Computed properties of Cd2Be3Se5 (I-4m2)

This crystal was derived from Cd2Zn3Te5 (I-4m2; itself made from ZnTe by substitution) by replacing Zn by Be, then replacing Te by Se.

How was it computed?
Structure relaxed by HSE06 in the program VASP. Relaxed separately: r2SCAN (VASP) and the machine-learned potential MACE-MPA-0.

Computing times, on virtual CPUs of a shared AMD EPYC server
Method | k-points | One run
HSE06 (VASP) | 4×4×4 | 11 min on 16 CPUs
r2SCAN (VASP) | 7×7×7 | 5.7 min on 2 CPUs
MS0 (VASP) | 7×7×7 | 9 min on 1 CPU
revTPSS (VASP) | 7×7×7 | 26 min on 2 CPUs
HSE12s (VASP) | 4×4×4 | 8.7 min on 16 CPUs
MACE-MPA-0 | n/a | under 1 s on 1 CPU
One run is the wall time to compute the 10-atom cell from scratch, at fixed geometry with those k-points, plus any analysis of its bands, orbitals and charges, which differs between methods. Semilocal runs correct the energies, forces and stresses of HSE06 (VASP) for a coarse k-mesh, and a single run's time leaves them out.

The HSE06 k-mesh is coarse, which can put its gap about 0.05 eV off.

Where are the atoms?
The crystal is tetragonal (I-4m2). Its primitive cell in extended XYZ format, in Å:
10
Lattice="0 -3.8478 0 -3.8478 0 0 1.9239 -1.9239 -14.3802" pbc="T T T"
Be -1.924 -1.924 0
Be -1.924 -1.924 -5.956
Be 0 -3.848 -8.424
Cd 0 -3.848 -2.982
Cd -1.924 -1.924 -11.398
Se -1.924 -3.848 -1.203
Se 0 -1.924 -4.76
Se -1.924 -3.848 -7.19
Se 0 -1.924 -9.621
Se -1.924 -3.848 -13.177

What does the calculation predict?
Band gap (eV): HSE06 gives 2.74, r2SCAN gives 2.26
Formation energy (eV/atom): HSE06 gives −0.787, r2SCAN gives −0.792, MACE-MPA-0 gives −0.662
Volume per atom (Å³): HSE06 gives 21.29, r2SCAN gives 21.42, MACE-MPA-0 gives 21.86
Bulk modulus (GPa): MACE-MPA-0 gives 61
Harmonic-mean electron mass (m_e): HSE06 gives 0.183, r2SCAN gives 0.183
Harmonic-mean hole mass (m_e): HSE06 gives 0.37, r2SCAN gives 0.37

In HSE06 the gap is direct; the valence edge is mainly Se p; the conduction edge is mainly Se s and Cd s.

What is known of its stability?
At 0 K, MACE-MPA-0 finds no imaginary vibration in a supercell of 40 atoms.